La2Ga2Te2SeS (Pm)

La2Ga2Te2SeS was built from LaGaSe2 (Pmn21) by making a 2 + 2 superlattice of Se and Te (001) planes (on the ordered crystal's own axes), then replacing 50% of the Se by S in an ordered pattern.

VASP relaxed the cell in r2SCAN, with PBE PAW potentials (S, Ga_d, Se, Te, La), a 450 eV cutoff, Gaussian smearing of 0.02 eV. That geometry also served for the hybrid HSE06 (VASP). A copy was also relaxed with PBEsol (VASP).

Computing times, on virtual CPUs of a shared Intel Xeon server
Method | k-points | One run
r2SCAN (VASP) | 6×5×4 | not given
PBEsol (VASP) | 6×5×4 | not given
MS2 (GPAW) | 6×5×4 | 27 min on 4 CPUs
HSE06 (VASP) | 4×3×2 | not given
One run is the wall time to compute the 8-atom cell from scratch, at fixed geometry with those k-points, plus any analysis of its bands, orbitals and charges, which differs between methods.

Spin-orbit coupling is left out of the properties listed below, though the crystal holds Te. The formation energy's elemental references include the S8 molecule.

The crystal is monoclinic (Pm). Its primitive cell in fractional coordinates:
a, b, c = 4.37, 6.133, 8.031 Å; α, β, γ = 90.51°, 90°, 90°
Ga 0 0.1123 0.3042
Ga 0.5 0.6432 0.6732
Te 0 0.4958 0.9235
Te 0.5 0.2273 0.5662
S 0.5 0.9966 0.0734
Se 0 0.7382 0.4269
La 0 0.9912 0.8198
La 0.5 0.4958 0.2127

At 0 K, PBEsol finds no imaginary vibration at the zone centre. Its r2SCAN energy of mixing from LaGaTeSe and LaGaTeS in the Pm structure is +3 meV/atom.

Property | r2SCAN | HSE06 | PBEsol
Band gap (eV) | 1.69 | 1.93 | 1.24
Formation energy (eV/atom) | −1.392 | n/a | −1.224
Volume per atom (Å³) | 26.91 | n/a | 25.55
Bulk modulus (GPa) | 49 | n/a | 57
Harmonic-mean electron mass (m_e) | n/a | n/a | 0.702

In r2SCAN the gap is indirect. PBEsol in the program GPAW has no result, as it didn't converge within the allowed steps. WC in the program GPAW has no result, as it didn't converge within the allowed steps.